Relaxed structures: Hf9TiIn2

In Hf9TiIn2, one Hf atom in 18 (site 2 of 4) was replaced by Zr or Ta. All runs used one cell of 24 atoms, in which the atoms and the lattice relaxed.

Hf9TiIn2 (P4/mmm), relaxed in MS-PBEl (VASP):
{"group": "P4/mmm", "cell": {"a": 4.387, "c": 13.177}, "sites": [["Hf", "1a", 0, 0, 0], ["Hf", "2e", 0, 0.5, 0.5], ["Hf", "2g", 0, 0, 0.3357], ["Hf", "4i", 0, 0.5, 0.1626], ["In", "2h", 0.5, 0.5, 0.3312], ["Ti", "1c", 0.5, 0.5, 0]]}

Hf9TiIn2 (P4/mmm), relaxed in r2SCAN+D3(BJ) (our DFT code):
{"group": "P4/mmm", "cell": {"a": 4.387, "c": 13.172}, "sites": [["Hf", "1a", 0, 0, 0], ["Hf", "2e", 0, 0.5, 0.5], ["Hf", "2g", 0, 0, 0.3356], ["Hf", "4i", 0, 0.5, 0.1628], ["In", "2h", 0.5, 0.5, 0.3319], ["Ti", "1c", 0.5, 0.5, 0]]}

Hf9TiIn2 (P4/mmm), relaxed in HSE06 (our DFT code):
{"group": "P4/mmm", "cell": {"a": 4.429, "c": 13.29}, "sites": [["Hf", "1a", 0, 0, 0], ["Hf", "2e", 0, 0.5, 0.5], ["Hf", "2g", 0, 0, 0.3361], ["Hf", "4i", 0, 0.5, 0.1622], ["In", "2h", 0.5, 0.5, 0.3317], ["Ti", "1c", 0.5, 0.5, 0]]}

Zr substituting for Hf (site 2 of 4) in Hf9TiIn2 (P4/mmm), 1 in 18, relaxed in r2SCAN (our DFT code):
{"group": "Fmmm", "cell": {"a": 8.825, "b": 8.826, "c": 26.484}, "sites": [["Hf", "4b", 0, 0, 0.5], ["Hf", "8c", 0, 0.25, 0.25], ["Hf", "8e", 0.25, 0.25, 0], ["Hf", "8i", 0, 0, 0.1686], ["Hf", "8i", 0, 0, 0.3312], ["Hf", "16j", 0.25, 0.25, 0.1687], ["Hf", "16m", 0, 0.2493, 0.4175], ["In", "16n", 0.2497, 0, 0.4158], ["Ti", "8d", 0.25, 0, 0.25], ["Zr", "4a", 0, 0, 0]]}

Zr substituting for Hf (site 2 of 4) in Hf9TiIn2 (P4/mmm), 1 in 18, relaxed in PBEsol (our DFT code):
{"group": "Fmmm", "cell": {"a": 8.727, "b": 8.732, "c": 26.236}, "sites": [["Hf", "4b", 0, 0, 0.5], ["Hf", "8c", 0, 0.25, 0.25], ["Hf", "8e", 0.25, 0.25, 0], ["Hf", "8i", 0, 0, 0.1688], ["Hf", "8i", 0, 0, 0.331], ["Hf", "16j", 0.25, 0.25, 0.1689], ["Hf", "16m", 0, 0.2494, 0.4173], ["In", "16n", 0.2499, 0, 0.4157], ["Ti", "8d", 0.25, 0, 0.25], ["Zr", "4a", 0, 0, 0]]}

Zr substituting for Hf (site 2 of 4) in Hf9TiIn2 (P4/mmm), 1 in 18, relaxed in MS-PBEl (VASP):
{"group": "Fmmm", "cell": {"a": 8.778, "b": 8.786, "c": 26.377}, "sites": [["Hf", "4b", 0, 0, 0.5], ["Hf", "8c", 0, 0.25, 0.25], ["Hf", "8e", 0.25, 0.25, 0], ["Hf", "8i", 0, 0, 0.1687], ["Hf", "8i", 0, 0, 0.3312], ["Hf", "16j", 0.25, 0.25, 0.1688], ["Hf", "16m", 0, 0.2489, 0.4174], ["In", "16n", 0.2499, 0, 0.4155], ["Ti", "8d", 0.25, 0, 0.25], ["Zr", "4a", 0, 0, 0]]}

Zr substituting for Hf (site 2 of 4) in Hf9TiIn2 (P4/mmm), 1 in 18, relaxed in r2SCAN+D3(BJ) (our DFT code):
{"group": "Fmmm", "cell": {"a": 8.779, "b": 8.781, "c": 26.36}, "sites": [["Hf", "4b", 0, 0, 0.5], ["Hf", "8c", 0, 0.25, 0.25], ["Hf", "8e", 0.25, 0.25, 0], ["Hf", "8i", 0, 0, 0.1686], ["Hf", "8i", 0, 0, 0.3313], ["Hf", "16j", 0.25, 0.25, 0.1686], ["Hf", "16m", 0, 0.2494, 0.4175], ["In", "16n", 0.2497, 0, 0.4158], ["Ti", "8d", 0.25, 0, 0.25], ["Zr", "4a", 0, 0, 0]]}

Zr substituting for Hf (site 2 of 4) in Hf9TiIn2 (P4/mmm), 1 in 18, relaxed in HSE06 (our DFT code):
{"group": "Fmmm", "cell": {"a": 8.861, "b": 8.863, "c": 26.587}, "sites": [["Hf", "4b", 0, 0, 0.5], ["Hf", "8d", 0.25, 0, 0.25], ["Hf", "8e", 0.25, 0.25, 0], ["Hf", "8i", 0, 0, 0.1688], ["Hf", "8i", 0, 0, 0.3311], ["Hf", "16j", 0.25, 0.25, 0.1688], ["Hf", "16n", 0.2496, 0, 0.4179], ["In", "16m", 0, 0.2498, 0.4158], ["Ti", "8c", 0, 0.25, 0.25], ["Zr", "4a", 0, 0, 0]]}

Ta substituting for Hf (site 2 of 4) in Hf9TiIn2 (P4/mmm), 1 in 18, relaxed in r2SCAN (our DFT code):
{"group": "Fmmm", "cell": {"a": 8.753, "b": 8.812, "c": 26.474}, "sites": [["Hf", "4b", 0, 0, 0.5], ["Hf", "8d", 0.25, 0, 0.25], ["Hf", "8e", 0.25, 0.25, 0], ["Hf", "8i", 0, 0, 0.1685], ["Hf", "8i", 0, 0, 0.3315], ["Hf", "16j", 0.25, 0.25, 0.1683], ["Hf", "16n", 0.2467, 0, 0.0809], ["In", "16m", 0, 0.2499, 0.4166], ["Ta", "4a", 0, 0, 0], ["Ti", "8c", 0, 0.25, 0.25]]}

Ta substituting for Hf (site 2 of 4) in Hf9TiIn2 (P4/mmm), 1 in 18, relaxed in PBEsol (our DFT code):
{"group": "Fmmm", "cell": {"a": 8.654, "b": 8.717, "c": 26.251}, "sites": [["Hf", "4b", 0, 0, 0.5], ["Hf", "8d", 0.25, 0, 0.25], ["Hf", "8e", 0.25, 0.25, 0], ["Hf", "8i", 0, 0, 0.1688], ["Hf", "8i", 0, 0, 0.3313], ["Hf", "16j", 0.25, 0.25, 0.1686], ["Hf", "16n", 0.2467, 0, 0.0812], ["In", "16m", 0, 0.2499, 0.4164], ["Ta", "4a", 0, 0, 0], ["Ti", "8c", 0, 0.25, 0.25]]}

Ta substituting for Hf (site 2 of 4) in Hf9TiIn2 (P4/mmm), 1 in 18, relaxed in MS-PBEl (VASP):
{"group": "Fmmm", "cell": {"a": 8.705, "b": 8.769, "c": 26.358}, "sites": [["Hf", "4b", 0, 0, 0.5], ["Hf", "8d", 0.25, 0, 0.25], ["Hf", "8e", 0.25, 0.25, 0], ["Hf", "8i", 0, 0, 0.1686], ["Hf", "8i", 0, 0, 0.3315], ["Hf", "16j", 0.25, 0.25, 0.1684], ["Hf", "16n", 0.2464, 0, 0.0808], ["In", "16m", 0, 0.2498, 0.4162], ["Ta", "4a", 0, 0, 0], ["Ti", "8c", 0, 0.25, 0.25]]}

Ta substituting for Hf (site 2 of 4) in Hf9TiIn2 (P4/mmm), 1 in 18, relaxed in r2SCAN+D3(BJ) (our DFT code):
{"group": "Fmmm", "cell": {"a": 8.706, "b": 8.766, "c": 26.359}, "sites": [["Hf", "4b", 0, 0, 0.5], ["Hf", "8d", 0.25, 0, 0.25], ["Hf", "8e", 0.25, 0.25, 0], ["Hf", "8i", 0, 0, 0.1685], ["Hf", "8i", 0, 0, 0.3316], ["Hf", "16j", 0.25, 0.25, 0.1682], ["Hf", "16n", 0.2468, 0, 0.081], ["In", "16m", 0, 0.2499, 0.4165], ["Ta", "4a", 0, 0, 0], ["Ti", "8c", 0, 0.25, 0.25]]}

Ta substituting for Hf (site 2 of 4) in Hf9TiIn2 (P4/mmm), 1 in 18, relaxed in HSE06 (our DFT code):
{"group": "Fmmm", "cell": {"a": 8.8, "b": 8.849, "c": 26.553}, "sites": [["Hf", "4b", 0, 0, 0.5], ["Hf", "8d", 0.25, 0, 0.25], ["Hf", "8e", 0.25, 0.25, 0], ["Hf", "8i", 0, 0, 0.1687], ["Hf", "8i", 0, 0, 0.3313], ["Hf", "16j", 0.25, 0.25, 0.1684], ["Hf", "16n", 0.2467, 0, 0.0806], ["In", "16m", 0, 0.2497, 0.0833], ["Ta", "4a", 0, 0, 0], ["Ti", "8c", 0, 0.25, 0.25]]}
